Relaxed structures: Ti4V4CN7

In Ti4V4CN7, every V atom was replaced by Cr, Hf or Ta. Each began in the structure of Ti4V4CN7, and the atoms and the lattice relaxed within its symmetry.

Ti4Hf4CN7 (Amm2), held on the lattice of Ti4V4CN7, relaxed in PBEsol (GPAW):
{"group": "Amm2", "cell": {"a": 4.161, "b": 8.321, "c": 8.329}, "sites": [["C", "2a", 0, 0, 0.2437], ["Hf", "2a", 0, 0, 0.4975], ["Hf", "2b", 0.5, 0, 0.7528], ["Hf", "4e", 0.5, 0.2477, 0.0005], ["N", "2a", 0, 0, 0.7557], ["N", "2b", 0.5, 0, 0.0055], ["N", "2b", 0.5, 0, 0.4957], ["N", "4d", 0, 0.2445, 0.9992], ["N", "4e", 0.5, 0.2452, 0.2503], ["Ti", "2a", 0, 0, 0.0035], ["Ti", "2b", 0.5, 0, 0.2476], ["Ti", "4d", 0, 0.2442, 0.2491]]}
